Relaxed structures: SnGe4S2Te3

One point defect at a time was put into SnGe4S2Te3: Ge vacancy (site 1 of 4); Te vacancy (site 2 of 3); Te vacancy (site 3 of 3). The perfect cell has 30 atoms. Its lattice was held, and the atoms relaxed.

SnGe4S2Te3 (Cm), relaxed in r2SCAN (VASP):
{"group": "Cm", "cell": {"a": 7.748, "b": 4.096, "c": 16.605, "beta": 95.99}, "sites": [["Ge", "2a", 0.0223, 0, 0.0213], ["Ge", "2a", 0.1177, 0.5, 0.811], ["Ge", "2a", 0.2112, 0, 0.6009], ["Ge", "2a", 0.4231, 0, 0.1923], ["S", "2a", 0.0417, 0, 0.2739], ["S", "2a", 0.1453, 0.5, 0.1002], ["Sn", "2a", 0.2944, 0.5, 0.3763], ["Te", "2a", 0.2689, 0, 0.9113], ["Te", "2a", 0.366, 0.5, 0.7009], ["Te", "2a", 0.4623, 0, 0.491]]}

A neutral Ge vacancy (site 1 of 4) in SnGe4S2Te3 (Cm), 30-atom cell, relaxed in r2SCAN (VASP):
29
Lattice="3.8742 6.1442 0.0073 -3.8742 6.1442 -0.0073 -1.7635 0 16.5111" pbc="T T T"
Te -2.368 4.118 1.515
Te 1.648 6.144 1.485
Te -2.368 8.17 1.515
Ge -1.342 2.043 3.082
Ge -1.233 6.144 3.059
Ge -1.342 10.246 3.082
Te -3.426 6.144 4.852
Te 0.446 4.113 4.957
Te 0.446 8.176 4.957
Ge -2.412 4.101 6.472
Ge -2.412 8.188 6.472
Ge 1.605 6.144 6.642
Te -0.673 2.072 8.248
Te -0.673 10.216 8.248
Te -0.525 6.144 8.479
Sn -3.554 6.144 10.099
Sn 0.673 4.171 10.347
Sn 0.673 8.117 10.347
S 2.031 6.144 11.589
S -1.338 4.356 12.117
S -1.338 7.933 12.117
Ge -0.696 2.4 13.429
Ge -0.696 9.888 13.429
Ge -0.608 6.144 13.592
S -2.728 2.566 14.822
S -2.728 9.723 14.822
S -2.734 6.144 14.923
Ge -2.009 4.287 16.296
Ge -2.009 8.002 16.296

A neutral Ge vacancy (site 1 of 4) in SnGe4S2Te3 (Cm), 30-atom cell, relaxed in PBEsol (VASP):
29
Lattice="3.6309 6.1101 -0.0668 -3.6309 6.1101 0.0668 -1.9684 0 16.4963" pbc="T T T"
Te -2.243 4.104 1.517
Te 1.469 6.11 1.45
Te -2.243 8.116 1.517
Ge -0.976 6.11 3.045
Ge -1.175 2.057 3.118
Ge -1.175 10.163 3.118
Te 0.327 4.074 4.921
Te 0.327 8.146 4.921
Te -3.294 6.11 4.959
Ge 1.519 6.11 6.547
Ge -2.204 4.102 6.613
Ge -2.204 8.118 6.613
Te -0.784 2.046 8.338
Te -0.784 10.174 8.338
Te -0.735 6.11 8.369
Sn 0.404 4.132 10.32
Sn -3.351 6.11 10.342
Sn 0.404 8.088 10.32
S 1.724 6.11 11.731
S -1.784 4.211 11.977
S -1.784 8.01 11.977
Ge -0.951 2.257 13.41
Ge -0.95 6.11 13.421
Ge -0.951 9.963 13.41
S -3.009 2.362 14.818
S -2.971 6.11 14.822
S -3.009 9.858 14.818
Ge -2.107 4.17 16.195
Ge -2.107 8.051 16.195

A neutral Te vacancy (site 2 of 3) in SnGe4S2Te3 (Cm), 30-atom cell, relaxed in r2SCAN (VASP):
29
Lattice="3.8742 6.1442 0.0073 -3.8742 6.1442 -0.0073 -1.7635 0 16.5111" pbc="T T T"
Te 1.627 6.144 1.439
Te -1.887 3.939 1.464
Te -1.887 8.349 1.464
Ge -1.242 1.835 3.17
Ge -1.242 10.453 3.17
Te 0.421 4.087 4.82
Te 0.421 8.202 4.82
Ge -3.948 6.144 5.294
Ge 1.404 6.144 6.322
Ge -2.562 4.19 6.353
Ge -2.562 8.098 6.353
Te -0.615 2.092 8.329
Te -0.616 6.144 8.262
Te -0.615 10.196 8.329
Sn -3.149 6.144 10.131
Sn 0.479 4.117 10.167
Sn 0.479 8.172 10.167
S -1.676 4.338 11.684
S -1.676 7.951 11.684
S 2.572 6.144 11.934
Ge -0.964 6.144 13.154
Ge -0.386 1.75 13.375
Ge -0.386 10.539 13.375
S -2.985 6.144 14.546
S -2.288 1.795 14.932
S -2.288 10.493 14.932
Ge -1.454 3.674 16.256
Ge -1.454 8.615 16.256
Ge -5.514 6.144 16.382

A neutral Te vacancy (site 2 of 3) in SnGe4S2Te3 (Cm), 30-atom cell, relaxed in PBEsol (VASP):
29
Lattice="3.6309 6.1101 -0.0668 -3.6309 6.1101 0.0668 -1.9684 0 16.4963" pbc="T T T"
Te 1.481 6.11 1.338
Te -1.942 4.013 1.535
Te -1.942 8.207 1.535
Ge -1.076 1.846 3.178
Ge -1.076 10.374 3.178
Te 0.297 4.11 4.776
Te 0.297 8.11 4.776
Ge -3.667 6.11 5.217
Ge -2.345 4.113 6.352
Ge 1.346 6.11 6.405
Ge -2.345 8.107 6.352
Te -0.746 2.096 8.222
Te -0.746 10.124 8.222
Te -0.757 6.11 8.286
Sn 0.381 4.066 10.183
Sn -3.204 6.11 10.201
Sn 0.381 8.155 10.183
S -1.759 4.219 11.794
S 1.949 6.11 11.836
S -1.759 8.001 11.794
Ge -1.006 6.11 13.241
Ge -0.689 1.815 13.336
Ge -0.689 10.405 13.336
S -3.046 6.11 14.641
S -2.667 1.901 14.839
S -2.667 10.32 14.839
Ge -1.754 3.764 16.254
Ge -5.49 6.11 16.319
Ge -1.754 8.457 16.254

A neutral Te vacancy (site 3 of 3) in SnGe4S2Te3 (Cm), 30-atom cell, relaxed in r2SCAN (VASP):
29
Lattice="3.8742 6.1442 0.0073 -3.8742 6.1442 -0.0073 -1.7635 0 16.5111" pbc="T T T"
Ge 3.284 6.144 0.733
Te -2.505 4.189 1.324
Te -2.505 8.1 1.324
Ge -1.334 6.144 2.916
Ge -1.104 1.542 3.167
Ge -1.104 10.747 3.167
Te -3.381 6.144 4.799
Te 0.576 4.198 4.89
Te 0.576 8.091 4.89
Ge -2.23 3.879 6.565
Ge 1.562 6.144 6.631
Ge -2.23 8.41 6.565
Te -0.588 2.11 8.221
Te -0.588 10.179 8.221
Te -0.537 6.144 8.467
Sn -3.546 6.144 10.158
Sn 0.696 4.188 10.348
Sn 0.696 8.101 10.348
S 2.038 6.144 11.609
S -1.336 4.353 12.065
S -1.336 7.936 12.065
Ge -0.695 2.411 13.421
Ge -0.695 9.877 13.421
Ge -0.711 6.144 13.552
S -2.921 6.144 14.658
S -2.709 2.613 14.833
S -2.709 9.676 14.833
Ge -2.06 4.461 16.168
Ge -2.06 7.828 16.168

A neutral Te vacancy (site 3 of 3) in SnGe4S2Te3 (Cm), 30-atom cell, relaxed in PBEsol (VASP):
29
Lattice="3.6309 6.1101 -0.0668 -3.6309 6.1101 0.0668 -1.9684 0 16.4963" pbc="T T T"
Ge 3.013 6.11 0.642
Te -2.316 4.097 1.403
Te -2.316 8.123 1.403
Ge -1.088 1.675 3.082
Ge -1.095 6.11 3.114
Ge -1.088 10.545 3.082
Te 0.312 4.076 4.758
Te 0.312 8.144 4.758
Te -3.262 6.11 4.855
Ge 1.378 6.11 6.481
Ge -2.102 3.947 6.647
Ge -2.102 8.274 6.647
Te -0.748 2.012 8.239
Te -0.748 10.208 8.239
Te -0.787 6.11 8.296
Sn 0.442 4.146 10.302
Sn 0.442 8.074 10.302
Sn -3.326 6.11 10.401
S 1.682 6.11 11.696
S -1.716 4.246 11.955
S -1.716 7.975 11.955
Ge -0.82 2.251 13.425
Ge -1.035 6.11 13.443
Ge -0.82 9.969 13.425
S -3.177 6.11 14.646
S -2.825 2.515 14.887
S -2.825 9.705 14.887
Ge -2.081 4.379 16.187
Ge -2.081 7.841 16.187
